Relaxed structures: Cd2Mg6S5Se3

Biaxial strain was applied to Cd2Mg6S5Se3 in the (0001) plane. Positive strain is tensile. Indices refer to the conventional cell of the ordered crystal (P3m1). The atoms and the rest of the lattice relaxed, so that the only stress is the imposed one.

Cd2Mg6S5Se3 (P3m1), -1.5% biaxial strain in the (0001) plane, relaxed in PBEsol (VASP):
{"group": "P3m1", "cell": {"a": 4.047, "c": 27.028}, "sites": [["Cd", "1a", 0, 0, 0.4927], ["Cd", "1c", "2/3", "1/3", 0.6304], ["Mg", "1a", 0, 0, 0.0003], ["Mg", "1b", "1/3", "2/3", 0.1197], ["Mg", "1b", "1/3", "2/3", 0.3686], ["Mg", "1b", "1/3", "2/3", 0.7622], ["Mg", "1c", "2/3", "1/3", 0.2503], ["Mg", "1c", "2/3", "1/3", 0.8809], ["S", "1a", 0, 0, 0.0908], ["S", "1b", "1/3", "2/3", 0.4589], ["S", "1b", "1/3", "2/3", 0.8525], ["S", "1c", "2/3", "1/3", 0.3405], ["S", "1c", "2/3", "1/3", 0.9714], ["Se", "1a", 0, 0, 0.5897], ["Se", "1b", "1/3", "2/3", 0.2146], ["Se", "1c", "2/3", "1/3", 0.7271]]}

Cd2Mg6S5Se3 (P3m1), +1.5% biaxial strain in the (0001) plane, relaxed in PBEsol (VASP):
{"group": "P3m1", "cell": {"a": 4.17, "c": 26.295}, "sites": [["Cd", "1a", 0, 0, 0.4905], ["Cd", "1c", "2/3", "1/3", 0.6285], ["Mg", "1a", 0, 0, 0.999], ["Mg", "1b", "1/3", "2/3", 0.1184], ["Mg", "1b", "1/3", "2/3", 0.367], ["Mg", "1b", "1/3", "2/3", 0.7611], ["Mg", "1c", "2/3", "1/3", 0.2493], ["Mg", "1c", "2/3", "1/3", 0.8793], ["S", "1a", 0, 0, 0.0922], ["S", "1b", "1/3", "2/3", 0.4601], ["S", "1b", "1/3", "2/3", 0.854], ["S", "1c", "2/3", "1/3", 0.3421], ["S", "1c", "2/3", "1/3", 0.9726], ["Se", "1a", 0, 0, 0.591], ["Se", "1b", "1/3", "2/3", 0.2164], ["Se", "1c", "2/3", "1/3", 0.7288]]}

Cd2Mg6S5Se3 (P3m1), +3% biaxial strain in the (0001) plane, relaxed in PBEsol (VASP):
{"group": "P3m1", "cell": {"a": 4.232, "c": 25.925}, "sites": [["Cd", "1a", 0, 0, 0.4894], ["Cd", "1c", "2/3", "1/3", 0.6276], ["Mg", "1a", 0, 0, 0.9982], ["Mg", "1b", "1/3", "2/3", 0.1177], ["Mg", "1b", "1/3", "2/3", 0.3661], ["Mg", "1b", "1/3", "2/3", 0.7606], ["Mg", "1c", "2/3", "1/3", 0.2489], ["Mg", "1c", "2/3", "1/3", 0.8784], ["S", "1a", 0, 0, 0.0929], ["S", "1b", "1/3", "2/3", 0.4607], ["S", "1b", "1/3", "2/3", 0.8548], ["S", "1c", "2/3", "1/3", 0.343], ["S", "1c", "2/3", "1/3", 0.9731], ["Se", "1a", 0, 0, 0.5917], ["Se", "1b", "1/3", "2/3", 0.2174], ["Se", "1c", "2/3", "1/3", 0.7298]]}

Cd2Mg6S5Se3 (P3m1), +3% biaxial strain in the (0001) plane, other dimensions held, relaxed in PBEsol (VASP):
{"group": "P3m1", "cell": {"a": 4.232, "c": 26.664}, "sites": [["Cd", "1a", 0, 0, 0.491], ["Cd", "1c", "2/3", "1/3", 0.6281], ["Mg", "1a", 0, 0, 0.999], ["Mg", "1b", "1/3", "2/3", 0.1187], ["Mg", "1b", "1/3", "2/3", 0.3676], ["Mg", "1b", "1/3", "2/3", 0.7606], ["Mg", "1c", "2/3", "1/3", 0.2496], ["Mg", "1c", "2/3", "1/3", 0.8791], ["S", "1a", 0, 0, 0.092], ["S", "1b", "1/3", "2/3", 0.4607], ["S", "1b", "1/3", "2/3", 0.8533], ["S", "1c", "2/3", "1/3", 0.3422], ["S", "1c", "2/3", "1/3", 0.9722], ["Se", "1a", 0, 0, 0.5913], ["Se", "1b", "1/3", "2/3", 0.2167], ["Se", "1c", "2/3", "1/3", 0.7283]]}
